Relaxed structures: Rb4Au7Sn2

A uniaxial stress strained Rb4Au7Sn2 along [0001]. Positive strain is tensile. The atoms and the rest of the lattice relaxed, so that the only stress is the imposed one.

Rb4Au7Sn2 (R-3m), -0.75% uniaxial strain along [0001], relaxed in r2SCAN (VASP):
{"group": "R-3m", "cell": {"a": 6.878, "c": 28.976}, "sites": [["Au", "3a", 0, 0, 0], ["Au", "18h", 0.0633, 0.5317, 0.7442], ["Rb", "6c", 0, 0, 0.1881], ["Rb", "6c", 0, 0, 0.3159], ["Sn", "6c", 0, 0, 0.4499]]}

Rb4Au7Sn2 (R-3m), -0.75% uniaxial strain along [0001], relaxed in PBEsol (VASP):
{"group": "R-3m", "cell": {"a": 6.819, "c": 28.766}, "sites": [["Au", "3a", 0, 0, 0], ["Au", "18h", 0.0641, 0.5321, 0.7442], ["Rb", "6c", 0, 0, 0.188], ["Rb", "6c", 0, 0, 0.3163], ["Sn", "6c", 0, 0, 0.45]]}

Rb4Au7Sn2 (R-3m), +0.75% uniaxial strain along [0001], relaxed in r2SCAN (VASP):
{"group": "R-3m", "cell": {"a": 6.839, "c": 29.414}, "sites": [["Au", "3a", 0, 0, 0], ["Au", "18h", 0.0621, 0.5311, 0.7435], ["Rb", "6c", 0, 0, 0.1875], ["Rb", "6c", 0, 0, 0.3156], ["Sn", "6c", 0, 0, 0.4503]]}

Rb4Au7Sn2 (R-3m), +0.75% uniaxial strain along [0001], relaxed in PBEsol (VASP):
{"group": "R-3m", "cell": {"a": 6.778, "c": 29.2}, "sites": [["Au", "3a", 0, 0, 0], ["Au", "18h", 0.0629, 0.5314, 0.7435], ["Rb", "6c", 0, 0, 0.1874], ["Rb", "6c", 0, 0, 0.316], ["Sn", "6c", 0, 0, 0.4504]]}

Rb4Au7Sn2 (R-3m), +1.5% uniaxial strain along [0001], relaxed in r2SCAN (VASP):
{"group": "R-3m", "cell": {"a": 6.819, "c": 29.633}, "sites": [["Au", "3a", 0, 0, 0], ["Au", "18h", 0.0615, 0.5307, 0.7432], ["Rb", "6c", 0, 0, 0.1872], ["Rb", "6c", 0, 0, 0.3155], ["Sn", "6c", 0, 0, 0.4504]]}

Rb4Au7Sn2 (R-3m), +1.5% uniaxial strain along [0001], relaxed in PBEsol (VASP):
{"group": "R-3m", "cell": {"a": 6.758, "c": 29.418}, "sites": [["Au", "3a", 0, 0, 0], ["Au", "18h", 0.0622, 0.5311, 0.7431], ["Rb", "6c", 0, 0, 0.1871], ["Rb", "6c", 0, 0, 0.3158], ["Sn", "6c", 0, 0, 0.4506]]}

Rb4Au7Sn2 (R-3m), +1.5% uniaxial strain along [0001], other dimensions held, relaxed in r2SCAN (VASP):
{"group": "R-3m", "cell": {"a": 6.858, "c": 29.633}, "sites": [["Au", "3a", 0, 0, 0], ["Au", "18h", 0.0623, 0.5312, 0.7434], ["Rb", "6c", 0, 0, 0.1872], ["Rb", "6c", 0, 0, 0.3157], ["Sn", "6c", 0, 0, 0.45]]}

Rb4Au7Sn2 (R-3m), +1.5% uniaxial strain along [0001], other dimensions held, relaxed in PBEsol (VASP):
{"group": "R-3m", "cell": {"a": 6.799, "c": 29.418}, "sites": [["Au", "3a", 0, 0, 0], ["Au", "18h", 0.0632, 0.5316, 0.7433], ["Rb", "6c", 0, 0, 0.1872], ["Rb", "6c", 0, 0, 0.3161], ["Sn", "6c", 0, 0, 0.4501]]}
